LaAuAlGa5 (P4mm)

This crystal was modelled from LaAuGa6 (P4/mmm) by replacing 16.7% of the Ga by Al in an ordered pattern.

r2SCAN: meta-GGA DFT (VASP), gave the structure
PET-OMAD-S: machine-learned potential, relaxed for itself

Computing times, on virtual CPUs of a shared Intel Xeon server
Method | k-points | One run
r2SCAN (VASP) | 9×9×5 | not given
r2SCAN (GPAW) | 9×9×5 | 2.1 min on 6 CPUs
r2SCAN-L (VASP) | 9×9×5 | not given
PET-OMAD-S | n/a | under 1 s on 1 CPU
One run is the wall time to compute the 8-atom cell from scratch, at fixed geometry with those k-points, plus any analysis of its bands, orbitals and charges, which differs between methods.

The density of states is a broadened average over interpolated bands, and can be 20% or more from the value at the Fermi level itself.

Property | r2SCAN | PET-OMAD-S
Formation energy (eV/atom) | −0.445 | −0.344
Volume per atom (Å³) | 19.85 | 19.54
Bulk modulus (GPa) | n/a | 73
Density of states within 0.4 eV of E_F (states/eV per atom) | 0.27 | n/a

It has no band gap in r2SCAN.

At 0 K, PET-OMAD-S finds a vibration that is very soft or unstable. Its r2SCAN energy of mixing from LaAuGa6 and LaAuAl6 in the P4/mmm structure is +25 meV/atom.

The crystal is tetragonal (P4mm). Its primitive cell in extended XYZ format, in Å:
8
Lattice="-4.5308 0 0 0 -4.5308 0 0 0 7.7343" pbc="T T T"
Al -2.265 -2.265 1.233
Ga -2.265 -2.265 6.51
Ga 0 -2.265 2.501
Ga 0 -2.265 5.223
Ga -2.265 0 2.501
Ga -2.265 0 5.223
La 0 0 7.728
Au 0 0 3.885